Zr2TiSnS2Se6 (P1)

This crystal was built from ZrSnSSe3 (Cm; itself made from SnSe2 by substitution) by replacing 50% of the Sn by Ti in an ordered pattern.

How was it computed?
The geometry is from rVV10 (our DFT code, 420 eV cutoff). Single-point runs followed with r2SCAN+D3(BJ) (VASP). Values from the hybrid HSE06+D3(BJ) (our DFT code) follow a separate relaxation.

Computing times, on virtual CPUs of a shared AMD EPYC server
Method | k-points | One run
rVV10 (our DFT code) | 5×5×5 | 3.6 min on 1 CPU
r2SCAN+D3(BJ) (VASP) | 5×5×5 | not given
HSE06+D3(BJ) (our DFT code) | 5×5×5 | 2.1 min on 8 CPUs
One run is the wall time to compute the 12-atom cell from scratch, at fixed geometry with those k-points, plus any analysis of its bands, orbitals and charges, which differs between methods.

The formation energy's elemental references include the S8 molecule. HSE06+D3(BJ) (our DFT code): In tests on layered crystals, this functional made a layer's own lattice about 1% too small, and put the layers about 3% too close. HSE06+D3(BJ) tends to make a metal's bands too wide and its moments too large, so a GGA is often nearer to measurement. The density of states is a broadened average over interpolated bands, and can be 20% or more from the value at the Fermi level itself. The geometry comes from the rVV10 functional, which tends to make lattice constants too large, by up to about 3%.

Where are the atoms?
The crystal is triclinic (P1). Its primitive cell in extended XYZ format, in Å:
12
Lattice="3.2495 -1.9043 6.1194 -3.2518 1.9089 6.056 -0.0003 -7.6273 -0.0029" pbc="T T T"
S 2.275 -3.741 4.714
S 2.272 -7.684 4.741
Se -2.121 0.225 7.664
Se -2.102 -4.036 7.647
Se 1.093 -1.911 7.564
Se 0.9 -5.712 7.685
Se -1.203 -1.898 4.445
Se -1.13 -5.727 4.382
Zr 0.039 -3.815 5.877
Zr 0.031 -7.625 5.905
Ti 3.105 -1.906 5.989
Sn 0.076 -3.816 0.366

What does the calculation predict?
Property | rVV10 | r2SCAN+D3(BJ) | HSE06+D3(BJ)
Formation energy (eV/atom) | −1.038 | n/a | −1.208
Volume per atom (Å³) | 25.16 | n/a | 22.82
Density of states within 0.4 eV of E_F (states/eV per atom) | 0.23 | 0.17 | n/a

It has no band gap in rVV10, and the states at the Fermi level are mainly Se p.

What is known of its stability?
Its rVV10 energy of mixing from ZrSnSSe3 and ZrTiSSe3 in the Cm structure is +4 meV/atom.